Relaxed structures from a DFT study of interstitial As in BN (F-43m)

They can include metastable forms and reference structures, such as a clean host or a free molecule. Learned potentials proposed many of the starting structures, and made any amorphous part.

A periodic cell (AsB64N64, charge +4, net moment 1 μB), relaxed in r2SCAN with forces of up to 0.13 eV/Å left:
129
Lattice="-7.2194 0 7.2194 0 7.2194 7.2194 -7.2194 7.2194 0" pbc="T T T"
B -1.799 1.802 0.004
B -3.606 3.592 0.017
B -5.397 5.397 0.01
B -1.798 0.158 1.833
B -3.62 1.803 1.825
B -5.388 3.574 1.827
B -1.809 3.591 1.814
B -3.606 5.387 1.815
B -5.402 7.194 1.814
B -7.216 9.018 1.809
B -7.072 5.388 1.882
N -2.712 2.683 2.716
N -4.509 4.484 2.72
N -6.283 6.31 2.735
N -8.115 8.116 2.728
B -5.406 1.767 3.638
B -3.612 3.58 3.616
B -5.384 5.384 3.639
B -1.809 5.389 3.607
B -7.204 7.206 3.639
B -3.609 7.187 3.613
B -9.036 9.019 3.627
B -5.425 9.001 3.62
B -7.23 10.809 3.611
B -3.671 0.023 3.668
B -7.11 3.533 3.735
B -8.963 5.387 3.771
N -4.512 2.671 4.522
N -2.714 4.484 4.512
N -4.512 6.297 4.518
N -9.931 8.084 4.511
N -6.317 8.102 4.523
N -8.128 9.9 4.515
N -6.275 4.48 4.566
N -8.107 6.311 4.558
B -5.415 3.569 5.429
B -1.819 3.566 5.384
B -10.833 5.399 5.446
B -3.635 5.383 5.382
B -9.03 7.194 5.44
B -5.417 7.198 5.425
B -10.848 8.983 5.413
B -7.222 9.001 5.416
B -3.611 9.004 5.435
B -5.415 10.813 5.426
B -9.015 3.573 5.456
B -7.203 5.384 5.459
N -6.32 2.671 6.331
N -8.12 4.485 6.332
N -4.542 4.483 6.298
N -9.928 6.292 6.329
N -6.321 6.297 6.329
N -2.724 6.315 6.277
N -11.738 8.089 6.324
N -8.127 8.091 6.316
N -4.512 8.101 6.328
N -9.939 9.895 6.313
N -6.305 9.906 6.312
N -8.121 11.696 6.292
B -1.825 5.398 6.972
B -3.722 3.525 7.122
B -7.181 0.017 7.179
B -7.228 3.58 7.232
B -9.028 5.387 7.238
B -5.459 5.382 7.209
B -10.837 7.184 7.226
B -7.228 7.186 7.232
B -3.626 7.216 7.218
B -9.049 8.945 7.177
B -12.651 8.983 7.217
B -5.406 9.004 7.231
B -7.159 10.813 7.178
N -8.025 9.817 8.03
N -10.093 11.788 7.963
N -8.125 2.682 8.131
N -9.928 4.488 8.132
N -6.328 4.485 8.127
N -11.731 6.292 8.131
N -8.126 6.294 8.131
N -4.561 6.316 8.118
N -13.55 8.083 8.131
N -9.93 8.099 8.129
N -6.312 8.092 8.13
N -2.712 8.112 8.13
N -11.747 9.896 8.121
N -4.511 9.902 8.134
N -6.308 11.702 8.14
N -8.136 13.47 8.175
B -9.287 12.805 8.767
B -5.457 3.569 9.024
B -7.235 5.388 9.034
B -3.862 5.412 9.029
B -9.027 7.183 9.034
B -5.446 7.208 9.042
B -10.883 8.947 9.012
B -7.161 8.943 9.061
As -8.974 10.814 9.079
N -8.127 4.487 9.933
N -9.928 6.294 9.933
N -6.328 6.295 9.936
N -11.742 8.093 9.931
N -8.122 8.1 9.937
N -4.511 8.088 9.936
N -13.543 9.9 9.932
N -11.765 11.699 9.939
N -9.89 13.467 9.921
N -10.025 9.825 10.032
N -6.297 9.884 9.95
N -7.914 11.754 10.151
B -7.218 7.188 10.846
B -5.451 5.404 10.854
B -8.999 8.945 10.9
B -10.882 10.817 10.902
N -8.124 6.294 11.733
N -9.928 8.093 11.746
N -6.316 8.088 11.747
N -13.541 11.711 11.737
N -11.732 13.508 11.736
N -11.746 9.907 11.753
N -8.11 9.885 11.765
N -9.921 11.703 11.754
B -9.021 7.207 12.616
B -14.427 12.621 12.612
B -12.637 14.416 12.648
B -7.208 8.985 12.659
N -9.927 9.901 13.55
N -11.733 11.712 13.546
N -13.545 13.507 13.549
N -8.127 8.086 13.551

A periodic cell (AsB64N64, charge +3), relaxed in r2SCAN:
129
Lattice="-7.2194 0 7.2194 0 7.2194 7.2194 -7.2194 7.2194 0" pbc="T T T"
B -5.406 5.433 0.027
B -5.417 3.638 1.846
B -7.188 5.412 1.847
B -3.628 1.86 1.859
B -8.96 7.207 1.869
N -2.705 2.725 2.715
N -4.502 4.542 2.747
N -6.298 6.334 2.743
N -8.116 8.135 2.71
B -5.412 1.822 3.639
B -1.807 1.815 3.621
B -7.211 3.623 3.636
B -3.6 3.607 3.622
B -9.012 5.423 3.634
B -5.44 5.411 3.623
B -10.823 7.234 3.633
B -7.249 7.235 3.599
N -4.503 2.718 4.527
N -6.304 4.536 4.541
N -2.669 4.477 4.498
N -8.124 6.335 4.521
N -9.923 8.136 4.52
N -6.4 8.167 4.452
N -8.123 9.941 4.507
N -4.415 6.361 4.587
B -7.198 1.815 5.427
B -9.021 3.648 5.421
B -5.405 3.608 5.427
B -3.51 5.283 5.423
B -10.825 5.44 5.43
B -7.237 5.431 5.421
B -12.62 7.232 5.433
B -9.03 7.237 5.429
B -5.687 7.374 5.429
B -10.822 9.032 5.433
B -7.264 9.077 5.429
B -8.99 10.805 5.431
B -3.894 7.519 5.473
N -4.823 8.453 6.102
N -6.308 2.718 6.326
N -8.122 4.533 6.324
N -4.485 4.516 6.333
N -2.406 6.035 6.287
N -9.924 6.335 6.329
N -6.335 6.361 6.33
N -11.722 8.133 6.331
N -8.126 8.146 6.332
N -9.913 9.933 6.334
N -6.358 9.988 6.345
N -8.041 11.672 6.337
B -8.979 1.859 7.212
B -7.214 3.625 7.218
B -9.027 5.438 7.23
B -5.448 5.389 7.212
As -3.461 7.088 7.202
B -14.402 7.217 7.248
B -10.824 7.234 7.234
B -12.62 9.031 7.231
B -9.021 9.037 7.246
B -10.806 10.813 7.248
B -10.841 3.66 7.253
B -7.249 7.251 7.254
B -5.497 9.127 7.277
B -7.2 10.831 7.255
B -8.865 12.495 7.279
N -8.112 2.731 8.113
N -9.927 4.532 8.135
N -6.321 4.523 8.113
N -11.724 6.332 8.14
N -8.122 6.338 8.135
N -13.524 8.131 8.136
N -9.921 8.135 8.14
N -6.324 8.146 8.148
N -11.72 9.934 8.136
N -4.516 9.955 8.147
N -4.587 6.238 8.215
N -2.61 8.217 8.213
N -8.112 9.931 8.157
N -9.893 11.707 8.159
N -6.301 11.744 8.157
N -8.077 13.523 8.158
B -7.21 1.819 9.02
B -9.02 3.63 9.027
B -5.408 3.62 9.02
B -10.826 5.428 9.032
B -7.219 5.432 9.027
B -12.625 7.228 9.034
B -9.017 7.237 9.033
B -10.817 9.036 9.034
B -5.449 7.258 9.079
B -7.226 9.048 9.066
B -8.999 10.818 9.067
B -10.797 12.589 9.088
N -8.111 4.521 9.921
N -9.907 6.318 9.926
N -6.314 6.335 9.935
N -11.722 8.133 9.941
N -4.507 8.137 9.938
N -13.537 9.947 9.913
N -11.724 11.745 9.929
N -9.916 13.546 9.937
N -8.131 8.133 9.966
N -9.922 9.928 9.961
N -6.312 9.943 9.958
N -8.106 11.738 9.959
B -10.797 7.209 10.744
B -7.215 3.626 10.827
B -8.995 5.406 10.823
B -5.405 5.437 10.841
B -7.197 7.23 10.841
B -12.652 9.063 10.801
B -8.999 9.071 10.84
B -10.824 10.879 10.819
N -8.067 6.301 11.718
N -6.308 8.132 11.747
N -11.756 10.029 11.673
N -13.53 11.753 11.727
N -9.924 11.755 11.74
N -11.725 13.552 11.74
N -9.953 8.048 11.81
N -8.126 9.935 11.76
B -8.874 7.141 12.643
B -10.959 9.313 12.646
B -12.665 10.894 12.648
B -14.395 12.621 12.65
N -9.951 9.965 13.549
N -8.106 8.116 13.553
N -11.735 11.757 13.551
N -13.522 13.543 13.553

A periodic cell (AsB64N64, charge +2, net moment 1 μB), relaxed in r2SCAN:
129
Lattice="-7.2194 0 7.2194 0 7.2194 7.2194 -7.2194 7.2194 0" pbc="T T T"
B -3.631 1.835 1.813
B -5.36 3.563 1.813
B -1.862 0.183 1.857
N -2.714 2.72 2.71
N -4.511 4.506 2.701
N -6.305 6.347 2.715
N -8.128 8.174 2.734
B -5.407 1.795 3.612
B -1.813 1.819 3.619
B -3.61 3.608 3.614
B -0.003 3.605 3.601
B -5.409 5.399 3.611
B -1.805 5.407 3.605
B -7.237 7.233 3.619
B -3.614 7.205 3.597
B -5.421 9.014 3.598
B -7.205 3.563 3.66
B -9.068 5.411 3.664
N -4.51 2.702 4.507
N -6.315 4.507 4.506
N -2.7 4.508 4.518
N -8.128 6.308 4.505
N -4.513 6.304 4.505
N -9.931 8.11 4.501
N -6.32 8.103 4.496
N -8.123 9.9 4.49
B -7.206 1.836 5.387
B -5.404 3.609 5.41
B -7.22 5.408 5.415
B -3.613 5.402 5.405
B -9.032 7.209 5.411
B -5.422 7.205 5.406
B -10.836 9.001 5.402
B -7.221 8.985 5.39
B -9.034 10.76 5.367
N -8.064 11.556 6.231
N -6.307 2.721 6.303
N -8.123 4.51 6.307
N -4.498 4.508 6.317
N -9.93 6.308 6.307
N -6.314 6.306 6.309
N -2.757 6.445 6.256
N -11.735 8.111 6.305
N -8.121 8.099 6.305
N -4.528 8.128 6.302
N -9.934 9.886 6.302
N -6.285 9.855 6.276
B -7.158 0.19 7.154
B -5.4 1.819 7.206
B -9.034 1.858 7.203
B -7.214 3.618 7.211
B -12.575 5.412 7.168
B -9.025 5.411 7.214
B -5.413 5.407 7.213
B -1.813 6.083 7.196
B -10.828 7.21 7.206
B -7.218 7.2 7.216
B -3.67 7.291 7.23
B -9.032 8.976 7.206
B -5.407 8.996 7.213
B -7.136 10.687 7.155
B -10.874 10.756 7.206
B -8.747 11.831 7.506
N -6.165 11.601 8.002
N -8.122 2.721 8.114
N -9.93 4.51 8.113
N -6.312 4.511 8.115
N -11.732 6.308 8.108
N -8.121 6.306 8.116
N -4.499 6.31 8.11
N -9.931 8.099 8.115
N -6.308 8.1 8.118
N -13.501 8.176 8.109
N -2.759 8.198 8.123
N -11.748 9.898 8.114
N -8.108 9.861 8.128
N -4.506 9.914 8.113
N -8.163 14.021 8.062
N -10.012 11.544 8.178
As -7.427 12.545 8.813
B -7.213 1.841 9.025
B -9.027 3.618 9.024
B -5.418 3.605 9.016
B -10.824 5.408 9.018
B -7.218 5.409 9.02
B -12.62 7.234 9.002
B -9.023 7.2 9.02
B -5.412 7.207 9.029
B -10.849 8.985 9.019
B -7.202 8.979 9.037
B -10.839 12.615 9.026
B -9.085 10.684 9.105
N -8.121 4.511 9.924
N -9.928 6.306 9.922
N -6.313 6.307 9.923
N -11.741 8.102 9.917
N -8.118 8.1 9.928
N -4.513 8.119 9.922
N -13.533 9.933 9.923
N -6.314 9.916 9.922
N -11.732 11.725 9.923
N -9.908 13.535 9.896
N -9.96 9.853 9.954
N -8.233 11.601 10.075
B -5.415 5.408 10.823
B -7.209 7.208 10.826
B -3.618 7.221 10.826
B -9.026 8.996 10.831
B -10.848 10.813 10.834
N -8.126 6.312 11.736
N -9.935 8.128 11.708
N -6.313 8.12 11.722
N -11.739 9.915 11.718
N -8.123 9.914 11.731
N -13.535 11.725 11.725
N -9.951 11.726 11.736
N -11.734 13.531 11.72
B -5.41 7.221 12.618
B -9.009 7.293 12.566
B -10.836 9.03 12.621
B -12.625 10.814 12.61
B -9.027 10.831 12.633
B -14.431 12.62 12.618
B -10.832 12.63 12.625
N -8.113 8.2 13.476
N -9.936 9.938 13.52
N -11.72 11.726 13.504
N -13.556 13.538 13.545
B -10.824 10.831 14.43

A periodic cell (AsB64N64, net moment 1 μB), relaxed in r2SCAN with forces of up to 0.16 eV/Å left:
129
Lattice="-7.2194 0 7.2194 0 7.2194 7.2194 -7.2194 7.2194 0" pbc="T T T"
B -0.035 1.769 1.804
B -1.822 3.589 1.804
B -3.628 5.401 1.805
B -5.434 7.195 1.811
B -7.165 5.359 2.026
B -9.136 7.208 2.017
N -2.723 2.689 2.706
N -4.526 4.501 2.708
N -6.272 6.308 2.792
N -8.146 8.132 2.771
B -3.629 3.592 3.602
B -0.016 3.587 3.597
B -5.405 5.405 3.643
B -1.822 5.403 3.592
B -3.635 7.216 3.595
B -9.044 9.025 3.637
B -5.434 9.013 3.613
B -7.202 3.574 3.686
B -9.056 5.389 3.694
B -10.882 7.238 3.69
B -7.223 7.217 3.657
N -4.527 2.697 4.51
N -6.318 4.496 4.541
N -2.731 4.496 4.485
N -8.136 6.307 4.546
N -4.537 6.314 4.5
N -9.95 8.123 4.541
N -6.329 8.121 4.534
N -8.136 9.91 4.504
B -5.44 3.6 5.411
B -1.819 3.582 5.372
B -7.23 5.4 5.437
B -3.659 5.413 5.358
B -9.043 7.215 5.437
B -5.43 7.214 5.424
B -10.842 9.006 5.412
B -7.235 9.022 5.427
B -3.629 9.017 5.415
B -5.43 10.818 5.417
N -2.793 6.37 6.147
N -8.096 11.695 6.184
N -6.333 2.694 6.316
N -8.138 4.495 6.33
N -4.566 4.502 6.276
N -9.945 6.305 6.329
N -6.334 6.311 6.325
N -11.745 8.11 6.315
N -8.135 8.115 6.326
N -4.531 8.123 6.319
N -9.945 9.885 6.28
N -6.331 9.928 6.323
B -1.765 5.543 6.818
B -3.745 3.486 7.103
B -7.234 3.589 7.225
B -9.041 5.401 7.229
B -5.44 5.406 7.225
B -10.847 7.212 7.225
B -7.235 7.213 7.228
B -3.63 7.213 7.208
B -12.667 8.992 7.223
B -9.037 9.012 7.226
B -5.431 9.021 7.224
B -1.802 8.991 7.219
B -7.236 10.837 7.222
B -3.627 10.811 7.228
B -5.434 12.639 7.216
N -8.088 13.625 7.477
N -8.139 2.68 8.123
N -9.944 4.496 8.124
N -6.335 4.498 8.123
N -11.75 6.306 8.123
N -8.138 6.307 8.123
N -4.577 6.357 8.132
N -13.57 8.079 8.105
N -9.943 8.115 8.124
N -6.332 8.117 8.124
N -2.703 8.066 8.139
N -11.788 9.877 8.114
N -8.086 9.88 8.134
N -4.528 9.915 8.127
As -9.872 11.805 8.122
N -6.359 11.755 8.143
N -8.207 13.424 8.74
B -5.443 3.592 9.026
B -7.236 5.403 9.025
B -9.039 7.212 9.025
B -5.451 7.236 9.025
B -10.847 9.011 9.026
B -7.209 9 9.026
B -3.625 9.004 9.031
B -5.431 10.823 9.032
B -3.77 5.561 9.192
B -8.875 10.697 9.183
N -8.138 4.494 9.917
N -9.946 6.309 9.917
N -6.337 6.31 9.924
N -11.756 8.113 9.919
N -8.133 8.113 9.922
N -4.534 8.123 9.938
N -13.56 9.898 9.919
N -6.32 9.916 9.937
N -9.935 9.888 9.963
N -11.791 11.723 9.969
N -8.073 11.655 10.084
N -10.034 13.578 10.095
B -5.447 5.401 10.843
B -7.229 7.217 10.816
B -9.042 9.007 10.838
B -5.424 9.021 10.826
B -10.849 10.817 10.848
N -8.132 6.315 11.696
N -9.953 8.133 11.698
N -6.321 8.122 11.711
N -11.752 9.915 11.736
N -8.132 9.912 11.744
N -13.543 11.709 11.705
N -11.753 13.528 11.746
N -9.954 11.707 11.768
B -7.192 5.395 12.563
B -5.397 7.212 12.6
B -9.057 7.258 12.553
B -7.229 9.04 12.603
B -9.04 10.805 12.657
B -10.855 12.621 12.656
N -8.122 8.175 13.442
N -13.469 13.532 13.435
N -9.945 9.902 13.549
N -11.753 11.714 13.548
B -7.117 7.279 14.236

A periodic cell (AsB64N64, charge -1), relaxed in r2SCAN with forces of up to 0.19 eV/Å left:
129
Lattice="-7.2194 0 7.2194 0 7.2194 7.2194 -7.2194 7.2194 0" pbc="T T T"
B -5.41 5.423 0.022
B -3.619 1.821 1.825
B -5.405 3.633 1.838
B -1.828 3.597 1.837
B -7.199 5.428 1.838
B -3.611 5.422 1.842
B -9.01 7.214 1.825
B -5.411 7.222 1.841
B -7.235 9.006 1.837
N -2.717 2.704 2.731
N -4.509 4.523 2.74
N -6.309 6.324 2.74
N -8.13 8.117 2.73
B -5.41 1.837 3.649
B -7.214 3.619 3.624
B -8.995 5.422 3.649
B -10.827 7.224 3.638
B -3.609 7.224 3.644
B -9.026 9.026 3.633
B -7.234 10.818 3.635
B -3.602 3.629 3.658
B -5.404 5.429 3.65
B -1.825 5.405 3.654
B -7.203 7.233 3.658
B -5.429 9.007 3.654
N -4.517 2.701 4.531
N -6.327 4.506 4.527
N -2.696 4.497 4.543
N -8.13 6.316 4.531
N -4.508 6.324 4.508
N -9.93 8.121 4.533
N -6.338 8.139 4.538
N -8.128 9.925 4.535
B -7.211 1.813 5.426
B -9.02 3.622 5.426
B -5.431 3.56 5.418
B -1.814 3.621 5.426
B -10.825 5.417 5.431
B -7.272 5.402 5.417
B -12.634 7.227 5.431
B -9.025 7.22 5.435
B -10.831 9.026 5.436
B -7.211 9.018 5.424
B -3.704 5.544 5.633
B -5.279 7.123 5.641
N -6.342 2.676 6.331
N -4.598 4.365 6.332
N -8.156 4.49 6.331
N -6.464 6.235 6.332
N -9.931 6.318 6.336
N -2.38 6.386 6.251
N -11.733 8.121 6.336
N -8.134 8.122 6.335
N -4.449 8.447 6.252
N -9.93 9.918 6.336
N -6.322 9.961 6.322
N -8.091 11.729 6.323
N -4.304 6.522 6.668
B -3.341 7.489 6.891
B -9.018 1.815 7.227
B -7.306 3.527 7.244
B -10.82 3.63 7.239
B -5.713 5.119 7.166
B -9.037 5.408 7.242
B -14.421 7.233 7.24
B -10.831 7.221 7.243
B -7.254 7.202 7.233
B -12.644 9.015 7.242
B -9.026 9.025 7.233
B -5.385 9.113 7.211
B -10.85 10.796 7.233
B -7.21 10.842 7.224
B -8.938 12.668 7.211
N -8.169 2.665 8.148
N -9.932 4.519 8.149
N -11.73 6.322 8.145
N -13.533 8.121 8.149
N -9.93 8.122 8.142
N -2.709 8.123 8.138
N -6.354 8.188 8.117
N -8.116 9.936 8.126
N -9.865 11.698 8.117
N -6.308 11.744 8.142
N -6.481 4.352 8.172
N -8.144 6.311 8.154
N -11.741 9.908 8.155
N -4.506 9.966 8.157
N -8.085 13.546 8.157
As -4.679 6.153 8.254
B -7.235 9.059 9.022
B -8.993 10.817 9.022
B -7.279 5.381 9.059
B -9.033 7.219 9.053
B -10.834 9.019 9.053
B -12.671 10.773 9.058
B -5.566 7.42 9.167
B -10.633 12.486 9.168
N -8.118 8.135 9.928
N -9.917 9.934 9.928
N -6.316 9.944 9.941
N -8.108 11.736 9.941
N -8.149 4.498 9.96
N -9.928 6.321 9.954
N -6.363 6.325 9.974
N -11.732 8.123 9.954
N -4.525 8.179 9.987
N -13.554 9.904 9.959
N -11.728 11.689 9.975
N -9.873 13.527 9.987
B -7.226 7.222 10.843
B -9.016 9.036 10.828
B -10.831 10.825 10.843
B -12.638 12.634 10.858
N -8.076 6.324 11.701
N -6.313 8.129 11.743
N -9.899 8.154 11.718
N -8.115 9.937 11.735
N -11.728 9.975 11.701
N -13.535 11.737 11.738
N -9.923 11.738 11.743
N -11.732 13.54 11.744
B -8.895 7.249 12.584
B -10.805 9.155 12.584
B -12.633 10.844 12.636
B -14.427 12.639 12.637
N -8.076 8.157 13.54
N -9.896 9.976 13.54
N -11.729 11.742 13.549
N -13.529 13.543 13.549

A periodic cell (AsB64N64, charge -3), relaxed in r2SCAN with forces of up to 0.14 eV/Å left:
129
Lattice="-7.2194 0 7.2194 0 7.2194 7.2194 -7.2194 7.2194 0" pbc="T T T"
B -3.608 3.606 0.022
B -5.413 5.415 0.023
B -3.605 1.796 1.824
B -0.038 1.827 1.816
B -5.4 3.622 1.841
B -1.792 3.573 1.812
B -3.605 5.409 1.835
B -5.418 7.229 1.84
B -7.189 5.427 1.856
B -8.997 7.22 1.865
N -2.714 2.701 2.727
N -4.508 4.517 2.738
N -6.308 6.326 2.744
N -8.123 8.121 2.738
B -7.218 3.614 3.648
B -3.587 3.625 3.647
B -0.01 3.612 3.62
B -1.812 5.397 3.639
B -10.826 7.223 3.644
B -3.615 7.217 3.632
B -7.21 7.255 3.65
B -9.025 9.03 3.62
B -5.448 9.029 3.639
B -5.411 1.835 3.66
B -8.998 5.414 3.671
B -5.398 5.436 3.651
N -4.513 2.709 4.54
N -6.322 4.512 4.541
N -2.681 4.487 4.519
N -8.127 6.318 4.544
N -4.509 6.327 4.481
N -9.931 8.124 4.538
N -6.384 8.17 4.488
N -8.137 9.935 4.523
B -7.207 1.808 5.446
B -5.42 3.582 5.433
B -1.808 3.623 5.415
B -10.831 5.409 5.438
B -7.254 5.417 5.436
B -12.636 7.223 5.435
B -9.026 7.222 5.44
B -10.831 9.03 5.439
B -7.224 9.038 5.41
B -3.679 9.085 5.429
B -5.433 10.841 5.415
B -9.041 3.601 5.45
B -3.678 5.568 5.645
B -5.258 7.209 5.661
N -4.761 8.544 6.171
N -6.331 2.689 6.34
N -4.567 4.41 6.337
N -8.154 4.492 6.341
N -2.286 6.213 6.295
N -9.935 6.317 6.339
N -6.427 6.276 6.338
N -11.733 8.121 6.339
N -8.14 8.129 6.336
N -9.928 9.923 6.337
N -6.399 10.014 6.336
N -8.067 11.697 6.333
N -4.181 6.672 6.556
B -3.005 7.407 6.873
B -2.107 8.726 6.931
B -5.662 5.18 7.167
B -9.038 5.397 7.245
B -14.42 7.235 7.244
B -10.834 7.218 7.246
B -7.253 7.219 7.241
B -12.649 9.022 7.247
B -9.029 9.028 7.239
B -5.463 9.142 7.198
B -10.837 10.809 7.241
B -7.227 10.844 7.233
B -8.875 12.591 7.244
B -7.309 3.527 7.282
N -9.933 4.51 8.142
N -11.733 6.318 8.144
N -8.144 6.315 8.15
N -13.532 8.125 8.148
N -9.934 8.123 8.143
N -6.395 8.198 8.145
N -8.13 9.934 8.148
N -9.852 11.68 8.146
N -8.12 2.713 8.199
N -6.43 4.41 8.159
As -4.579 6.27 8.151
N -11.736 9.919 8.152
N -4.515 9.956 8.158
N -6.308 11.74 8.156
N -8.063 13.53 8.182
N -2.698 8.061 8.258
B -7.258 5.394 9.05
B -7.253 9.056 9.046
B -9.036 7.214 9.055
B -10.84 9.021 9.058
B -12.663 10.805 9.05
B -9 10.805 9.052
B -5.556 7.426 9.153
B -10.635 12.515 9.154
N -9.928 6.312 9.939
N -11.739 8.127 9.942
N -8.132 8.13 9.945
N -13.541 9.93 9.949
N -9.925 9.927 9.945
N -8.136 4.518 9.954
N -6.342 6.336 9.955
N -4.533 8.18 10.002
N -6.322 9.942 9.96
N -11.719 11.72 9.952
N -8.107 11.729 9.964
N -9.866 13.514 10.014
B -7.224 7.217 10.843
B -10.844 10.828 10.845
B -12.631 12.644 10.841
B -9.044 9.012 10.857
N -8.071 6.308 11.69
N -9.929 8.114 11.714
N -6.309 8.127 11.748
N -11.75 9.985 11.678
N -13.532 11.748 11.73
N -11.731 13.54 11.749
N -8.126 9.925 11.756
N -9.929 11.732 11.755
B -8.91 7.204 12.619
B -14.424 12.63 12.635
N -8.038 8.115 13.513
N -9.962 9.964 13.519
N -11.74 11.738 13.552
N -13.526 13.534 13.551

A periodic cell (AsB64N64, charge -1), relaxed in r2SCAN with forces of up to 0.13 eV/Å left:
129
Lattice="-7.2194 0 7.2194 0 7.2194 7.2194 -7.2194 7.2194 0" pbc="T T T"
B -1.823 3.589 1.803
B -3.637 5.403 1.803
B -5.455 7.189 1.811
B -7.256 8.991 1.811
B -7.225 5.359 2.024
B -9.084 7.218 2.025
N -2.724 2.694 2.706
N -4.531 4.501 2.706
N -6.28 6.302 2.794
N -8.143 8.166 2.794
B -3.631 3.595 3.599
B -0.012 3.588 3.597
B -5.413 5.409 3.64
B -1.822 5.404 3.594
B -3.638 7.214 3.597
B -9.037 9.032 3.64
B -5.433 9.012 3.613
B -7.207 3.569 3.69
B -9.056 5.389 3.687
B -10.876 7.239 3.689
B -7.224 7.222 3.652
N -4.527 2.699 4.51
N -6.318 4.495 4.544
N -2.731 4.495 4.481
N -8.136 6.309 4.547
N -4.536 6.311 4.502
N -9.95 8.127 4.544
N -6.324 8.121 4.537
N -8.134 9.909 4.502
B -5.438 3.603 5.415
B -1.811 3.576 5.364
B -7.23 5.401 5.435
B -3.65 5.415 5.364
B -9.044 7.215 5.435
B -5.424 7.213 5.426
B -10.843 9.007 5.415
B -7.232 9.021 5.425
B -3.627 9.016 5.415
B -5.43 10.818 5.415
N -2.778 6.359 6.15
N -8.086 11.668 6.151
N -6.335 2.696 6.316
N -8.139 4.497 6.33
N -4.564 4.501 6.279
N -9.948 6.306 6.33
N -6.331 6.311 6.326
N -11.75 8.11 6.316
N -8.134 8.114 6.326
N -4.523 8.119 6.32
N -9.944 9.882 6.279
N -6.326 9.922 6.32
B -1.713 5.515 6.815
B -3.738 3.488 7.12
B -7.234 3.589 7.225
B -9.044 5.402 7.228
B -5.432 5.407 7.226
B -10.856 7.211 7.225
B -7.232 7.213 7.227
B -3.606 7.206 7.212
B -12.678 8.986 7.229
B -9.038 9.014 7.226
B -5.426 9.019 7.222
B -1.801 8.988 7.215
B -7.239 10.84 7.212
B -3.632 10.813 7.226
B -5.457 12.645 7.216
N -8.078 13.592 7.478
N -8.139 2.686 8.123
N -9.947 4.498 8.123
N -6.332 4.499 8.123
N -11.76 6.306 8.123
N -8.138 6.307 8.123
N -4.569 6.358 8.132
N -13.584 8.081 8.107
N -9.946 8.113 8.123
N -6.329 8.116 8.123
N -2.694 8.074 8.141
N -11.794 9.87 8.115
N -8.088 9.876 8.132
N -4.53 9.916 8.126
As -9.85 11.814 8.114
N -6.372 11.751 8.141
N -8.225 13.438 8.773
B -5.437 3.593 9.026
B -7.233 5.404 9.024
B -9.041 7.212 9.024
B -5.443 7.236 9.023
B -10.853 9.008 9.026
B -7.21 9.002 9.023
B -3.617 9.002 9.026
B -5.443 10.828 9.026
B -3.748 5.567 9.188
B -8.878 10.697 9.188
N -8.137 4.496 9.916
N -9.949 6.308 9.916
N -6.334 6.311 9.921
N -11.761 8.11 9.92
N -8.134 8.111 9.921
N -4.531 8.125 9.937
N -13.555 9.904 9.92
N -6.321 9.914 9.937
N -9.939 9.883 9.964
N -11.782 11.726 9.964
N -8.078 11.636 10.101
N -10.028 13.586 10.101
B -5.439 5.401 10.84
B -7.228 7.217 10.816
B -9.045 9.006 10.839
B -5.424 9.022 10.823
B -10.847 10.818 10.845
N -8.131 6.315 11.692
N -9.955 8.13 11.698
N -6.321 8.124 11.708
N -11.75 9.914 11.734
N -8.134 9.912 11.745
N -13.535 11.71 11.698
N -11.753 13.53 11.745
N -9.957 11.707 11.771
B -7.189 5.392 12.562
B -5.404 7.21 12.602
B -9.053 7.256 12.562
B -7.236 9.042 12.601
B -9.042 10.805 12.655
B -10.86 12.622 12.655
N -8.124 8.19 13.428
N -13.476 13.54 13.429
N -9.948 9.906 13.548
N -11.759 11.717 13.548
B -7.168 7.278 14.244
